Relaxed structures: Hf3Ta2NbC6

One point defect at a time was put into Hf3Ta2NbC6: Hf vacancy (site 1 of 2); Ta-on-Hf antisite (site 2 of 2). The perfect cell has 36 atoms. Its lattice was held, and the atoms relaxed.

Hf3Ta2NbC6 (P-3m1), relaxed in PBEsol:
{"group": "P-3m1", "cell": {"a": 3.191, "c": 15.697}, "sites": [["C", "2c", 0, 0, 0.2533], ["C", "2d", "1/3", "2/3", 0.4135], ["C", "2d", "1/3", "2/3", 0.919], ["Hf", "1b", 0, 0, 0.5], ["Hf", "2d", "1/3", "2/3", 0.1664], ["Nb", "1a", 0, 0, 0], ["Ta", "2d", "1/3", "2/3", 0.6665]]}

A neutral Hf vacancy (site 1 of 2) in Hf3Ta2NbC6 (P-3m1), 36-atom cell, relaxed in r2SCAN:
{"group": "P31m", "cell": {"a": 5.562, "c": 15.792}, "sites": [["C", "1a", 0, 0, 0.0809], ["C", "1a", 0, 0, 0.5864], ["C", "2b", "1/3", "2/3", 0.0815], ["C", "2b", "1/3", "2/3", 0.5859], ["C", "3c", 0, 0.3328, 0.2531], ["C", "3c", 0, 0.3434, 0.743], ["C", "3c", 0, 0.656, 0.9219], ["C", "3c", 0, 0.6671, 0.4139], ["Hf", "2b", "1/3", "2/3", 0.8336], ["Hf", "3c", 0, 0.3347, 0.5008], ["Hf", "3c", 0, 0.6653, 0.1658], ["Nb", "3c", 0, 0.3262, 0.9968], ["Ta", "1a", 0, 0, 0.3335], ["Ta", "2b", "1/3", "2/3", 0.3335], ["Ta", "3c", 0, 0.6739, 0.6702]]}

A neutral Hf vacancy (site 1 of 2) in Hf3Ta2NbC6 (P-3m1), 36-atom cell, relaxed in PBEsol:
{"group": "P31m", "cell": {"a": 5.526, "c": 15.697}, "sites": [["C", "1a", 0, 0, 0.0805], ["C", "1a", 0, 0, 0.5866], ["C", "2b", "1/3", "2/3", 0.081], ["C", "2b", "1/3", "2/3", 0.5862], ["C", "3c", 0, 0.3328, 0.2529], ["C", "3c", 0, 0.3413, 0.7439], ["C", "3c", 0, 0.6585, 0.9216], ["C", "3c", 0, 0.6671, 0.4139], ["Hf", "2b", "1/3", "2/3", 0.8335], ["Hf", "3c", 0, 0.3345, 0.5008], ["Hf", "3c", 0, 0.6655, 0.1657], ["Nb", "3c", 0, 0.3267, 0.997], ["Ta", "1a", 0, 0, 0.3334], ["Ta", "2b", "1/3", "2/3", 0.3334], ["Ta", "3c", 0, 0.6734, 0.67]]}

A neutral Ta-on-Hf antisite (site 2 of 2) in Hf3Ta2NbC6 (P-3m1), 36-atom cell, relaxed in r2SCAN:
{"group": "P-31m", "cell": {"a": 5.562, "c": 15.792}, "sites": [["C", "2e", 0, 0, 0.2553], ["C", "4h", "1/3", "2/3", 0.2544], ["C", "6k", 0, 0.3302, 0.4152], ["C", "6k", 0, 0.3335, 0.9183], ["Hf", "2d", "1/3", "2/3", 0.5], ["Hf", "6k", 0, 0.3336, 0.167], ["Nb", "1a", 0, 0, 0], ["Nb", "2c", "1/3", "2/3", 0], ["Ta", "1b", 0, 0, 0.5], ["Ta", "6k", 0, 0.3347, 0.665]]}

A neutral Ta-on-Hf antisite (site 2 of 2) in Hf3Ta2NbC6 (P-3m1), 36-atom cell, relaxed in PBEsol:
{"group": "P-31m", "cell": {"a": 5.526, "c": 15.697}, "sites": [["C", "2e", 0, 0, 0.255], ["C", "4h", "1/3", "2/3", 0.2541], ["C", "6k", 0, 0.3301, 0.4153], ["C", "6k", 0, 0.3335, 0.9186], ["Hf", "2d", "1/3", "2/3", 0.5], ["Hf", "6k", 0, 0.3335, 0.167], ["Nb", "1a", 0, 0, 0], ["Nb", "2c", "1/3", "2/3", 0], ["Ta", "1b", 0, 0, 0.5], ["Ta", "6k", 0, 0.3347, 0.6652]]}
